Relaxed structures: TiSi

Films of TiSi with (001) faces were cut to different thicknesses. Each has the bulk's composition, and bare surfaces. The in-plane lattice was held at the bulk's, and all atoms relaxed.

The (001) surface of TiSi (Pnma), 4.9 Å film, relaxed in PBE (CP2K):
8
Lattice="6.5589 0 0 0 3.642 0 0 0 16.9168" pbc="T T F"
Si 2.989 2.731 6.282
Ti 1.106 0.91 6.822
Si 3.594 0.91 7.702
Ti 5.429 2.731 7.974
Ti 2.149 2.731 8.943
Si 0.315 0.91 9.215
Ti 4.386 0.91 10.094
Si 6.268 2.731 10.635

The (001) surface of TiSi (Pnma), 7.4 Å film, relaxed in PBE (CP2K):
12
Lattice="6.5589 0 0 0 3.642 0 0 0 19.382" pbc="T T F"
Si 3.086 2.731 6.37
Ti 1.161 0.91 6.68
Si 3.593 0.91 7.831
Ti 5.475 2.731 7.806
Si 0.305 0.91 8.992
Ti 2.143 2.731 9.064
Ti 4.416 0.91 10.318
Si 6.253 2.731 10.39
Ti 1.084 0.91 11.576
Si 2.966 2.731 11.551
Ti 5.398 2.731 12.702
Si 3.472 0.91 13.012

The (001) surface of TiSi (Pnma), 9.9 Å film, relaxed in PBE (CP2K):
16
Lattice="6.5589 0 0 0 3.642 0 0 0 21.8473" pbc="T T F"
Si 3.07 2.731 6.318
Ti 1.125 0.91 6.657
Si 3.562 0.91 7.776
Ti 5.451 2.731 7.825
Si 0.284 0.91 8.988
Ti 2.109 2.731 9.004
Ti 4.392 0.91 10.252
Si 6.244 2.731 10.423
Si 2.965 2.731 11.424
Ti 1.112 0.91 11.596
Ti 5.388 2.731 12.843
Si 3.564 0.91 12.859
Ti 2.172 2.731 14.022
Si 0.282 0.91 14.071
Ti 4.404 0.91 15.19
Si 6.349 2.731 15.53
